Crystal record: CaAlLaGa (F-43m)

This crystal was derived from CaMgLaGa (F-43m) by replacing Mg by Al.

We optimised the atoms and lattice with plane-wave r2SCAN in our DFT code, keeping the symmetry. For comparison we relaxed it with PBEsol (our DFT code) and the machine-learned potential PET-OMat-S.

Computing times, on virtual CPUs of a shared AMD EPYC server
Method | k-points | One run
r2SCAN (our DFT code) | 8×8×8 | 29 s on 1 CPU
PBEsol (our DFT code) | 8×8×8 | 19 s on 1 CPU
LAK (VASP) | 8×8×8 | not given
OFR2 (VASP) | 8×8×8 | not given
HSE06 (our DFT code) | 7×7×7 | 66 s on 2 CPUs
PET-OMat-S | n/a | under 1 s on 1 CPU
One run is the wall time to compute the 4-atom cell from scratch, at fixed geometry with those k-points, plus any analysis of its bands, orbitals and charges, which differs between methods.

The plasma energy is the unscreened one, from the bands' slopes on the Fermi surface, which was sampled on a fine grid of its own, and not on the k-mesh. It is not the plasmon's energy, which is shifted by transitions between bands. Among metals that have been measured, Drude fits to optical data mostly come within 10% of such values for simple and noble metals. They are up to about 40% lower for transition metals and their compounds, and lower still for strongly correlated ones. The resistivity is only the part that phonons cause in a perfect, ordered crystal, by the Boltzmann equation with harmonic phonons and no thermal expansion. In tests, half of 74 compounds measured 1.1 to 2 times r2SCAN's value, or 1.2 to 2.1 times PBEsol's, in part from their defects. A quarter measured more, carbides often several times as much, and a few about a third less than was computed.

The crystal is cubic, F-43m (No. 216), with a = 7.492 Å. Its sites are Al 4c (1/4, 1/4, 1/4); Ca 4a (0, 0, 0); Ga 4d (1/4, 1/4, 3/4); La 4b (0, 0, 1/2).

Property | r2SCAN | PBEsol | PET-OMat-S
Formation energy (eV/atom) | −0.425 | −0.387 | −0.385
Volume per atom (Å³) | 26.29 | 25.21 | 26.32
Resistivity from phonons at 300 K (mean over directions), in μΩ cm | 43.7 | 50.5 | n/a
Drude plasma energy (mean over directions), in eV | 4.50 | 4.41 | n/a

It has no band gap in r2SCAN, and the states at the Fermi level are mainly La d, Al p and Ga p. It has none in HSE06 either.

At 0 K, r2SCAN finds no imaginary vibration in a supercell of 32 atoms.